Trigonal Li2Sr2Mg2O5 from first principles

Li2Sr2Mg2O5 was derived from Li2Ba2Mg2O5 (P-3m1; itself made from Mg4H2O5 by substitution) by replacing Ba by Sr.

Method
Structure relaxed by PBE in the program VASP. Also run on that structure: the hybrid HSE06@PBE (GPAW). Relaxed separately: the machine-learned potential MACE-MPA-0.

Computing times, on virtual CPUs of a shared server
Method | k-points | One run
PBE (VASP) | 8×8×2 | not given
revTPSS (VASP) | 8×8×2 | not given
HSE06@PBE (GPAW) | 5×5×1 | 1.8 min on 2 CPUs
MACE-MPA-0 | n/a | under 1 s on 1 CPU
One run is the wall time to compute the 11-atom cell from scratch, at fixed geometry with those k-points, plus any analysis of its bands, orbitals and charges, which differs between methods.

The HSE06@PBE k-mesh misses a band edge, which was reached by a step of 0.18 eV along the PBE bands.

Structure
data_Li2Sr2Mg2O5
_symmetry_space_group_name_H-M 'P-3m1'
_symmetry_Int_Tables_number 164
_cell_length_a 3.343
_cell_length_b 3.343
_cell_length_c 13.699
_cell_angle_alpha 90
_cell_angle_beta 90
_cell_angle_gamma 120
loop_
_atom_site_label
_atom_site_fract_x
_atom_site_fract_y
_atom_site_fract_z
Li1 0.6667 0.3333 0.4517
O1 0.6667 0.3333 0.2318
O2 0.3333 0.6667 0.4029
O3 0 0 0
Mg1 0 0 0.3174
Sr1 0.3333 0.6667 0.116

Sr has 6 O at 2.50 Å.

Properties
Band gap (eV): PBE gives 3.24, HSE06@PBE gives 5.03
Formation energy (eV/atom): PBE gives −2.347, MACE-MPA-0 gives −2.456
Volume per atom (Å³): PBE gives 12.05, MACE-MPA-0 gives 12.11
Bulk modulus (GPa): MACE-MPA-0 gives 100
Harmonic-mean electron mass (m_e): PBE gives 0.807
Harmonic-mean hole mass (m_e): PBE gives 1.00

In PBE the gap is indirect; the valence edge is mainly O p; the conduction edge is mainly Sr d.

Stability
At 0 K, MACE-MPA-0 finds no imaginary vibration in a supercell of 44 atoms.